Relaxed structures: Cs2In2Br3F3

Biaxial strain was applied to Cs2In2Br3F3 in the (0001) plane. Positive strain is tensile. Indices refer to the conventional cell of the ordered crystal (R3m). The atoms and the rest of the lattice relaxed, so that the only stress is the imposed one.

Cs2In2Br3F3 (R3m), +1.2% biaxial strain in the (0001) plane, relaxed in LDA (Quantum ESPRESSO):
{"group": "R3m", "cell": {"a": 7.298, "c": 17.093}, "sites": [["Br", "9b", 0.0053, 0.5027, 0.2588], ["Cs", "3a", 0, 0, 0.2299], ["Cs", "3a", 0, 0, 0.7583], ["F", "9b", 0.0685, 0.5342, 0.7546], ["In", "3a", 0, 0, 0.0163], ["In", "3a", 0, 0, 0.4552]]}

Cs2In2Br3F3 (R3m), +2.4% biaxial strain in the (0001) plane, relaxed in LDA (Quantum ESPRESSO):
{"group": "R3m", "cell": {"a": 7.385, "c": 16.939}, "sites": [["Br", "9b", 0.0033, 0.5016, 0.2582], ["Cs", "3a", 0, 0, 0.2307], ["Cs", "3a", 0, 0, 0.7574], ["F", "9b", 0.0706, 0.5353, 0.7547], ["In", "3a", 0, 0, 0.0165], ["In", "3a", 0, 0, 0.4567]]}

Cs2In2Br3F3 (R3m), +3.6% biaxial strain in the (0001) plane, relaxed in LDA (Quantum ESPRESSO):
{"group": "R3m", "cell": {"a": 7.471, "c": 16.8}, "sites": [["Br", "9b", 0.001, 0.5005, 0.2575], ["Cs", "3a", 0, 0, 0.2314], ["Cs", "3a", 0, 0, 0.7563], ["F", "9b", 0.0729, 0.5364, 0.7548], ["In", "3a", 0, 0, 0.0167], ["In", "3a", 0, 0, 0.4586]]}

Cs2In2Br3F3 (R3m), +3.6% biaxial strain in the (0001) plane, other dimensions held, relaxed in LDA (Quantum ESPRESSO):
{"group": "R3m", "cell": {"a": 7.471, "c": 17.249}, "sites": [["Br", "9b", 0.0006, 0.5003, 0.259], ["Cs", "3a", 0, 0, 0.2282], ["Cs", "3a", 0, 0, 0.7569], ["F", "9b", 0.0734, 0.5367, 0.7536], ["In", "3a", 0, 0, 0.0167], ["In", "3a", 0, 0, 0.4603]]}
